Computed properties of Ru2NiCu (P4/mmm)

The starting structure is that of AlCu (Pm-3m), with half of the Cu replaced by Ni and Al replaced by Ru in one ordered arrangement.

Structure relaxed by r2SCAN in our DFT code. Also run on that structure: the hybrid HSE06 (our DFT code). Relaxed separately: PBEsol (our DFT code) and the machine-learned potential SevenNet-l3i5.

Computing times, on virtual CPUs of a shared AMD EPYC server
Method | k-points | One run
r2SCAN (our DFT code) | 14×14×5 | 34 s on 1 CPU
r2SCAN (VASP) | 14×14×5 | not given
PBEsol (our DFT code) | 14×14×5 | 22 s on 1 CPU
r2SCAN+rVV10 (our DFT code) | 14×14×5 | 19 s on 1 CPU
HSE06 (our DFT code) | 13×13×5 | 27 s on 4 CPUs
SevenNet-l3i5 | n/a | under 1 s on 1 CPU
One run is the wall time to compute the 4-atom cell from scratch, at fixed geometry with those k-points, plus any analysis of its bands, orbitals and charges, which differs between methods.

The properties listed below are for a state with no moment on Ni. HSE06 tends to make a metal's bands too wide and its moments too large, so a GGA is often nearer to measurement. The density of states is a broadened average over interpolated bands, and can be 20% or more from the value at the Fermi level itself.

data_Ru2NiCu
_symmetry_space_group_name_H-M 'P4/mmm'
_symmetry_Int_Tables_number 123
_cell_length_a 2.561
_cell_length_b 2.561
_cell_length_c 7.543
_cell_angle_alpha 90
_cell_angle_beta 90
_cell_angle_gamma 90
loop_
_atom_site_label
_atom_site_fract_x
_atom_site_fract_y
_atom_site_fract_z
Ni1 0.5 0.5 0.5
Cu1 0.5 0.5 0
Ru1 0 0 0.2589

Property | Method and value
Formation energy (eV/atom) | r2SCAN gives 0.272, PBEsol gives 0.262, SevenNet-l3i5 gives 0.244
Volume per atom (Å³) | r2SCAN gives 12.37, PBEsol gives 12.22, SevenNet-l3i5 gives 12.89
Bulk modulus (GPa) | PBEsol gives 262
Density of states at E_F (states/eV per atom) | r2SCAN gives 1.10, HSE06 gives 0.73, PBEsol gives 1.15
Shear modulus (GPa) | PBEsol gives 94
Debye temperature from elasticity (K) | PBEsol gives 423

It has no band gap in r2SCAN, and the states at the Fermi level are mainly Ru d. It has none in HSE06 either.

At 0 K, PBEsol finds no imaginary vibration at the zone centre, though SevenNet-l3i5 finds almost no stiffness against one strain. In r2SCAN it is unstable against its elements.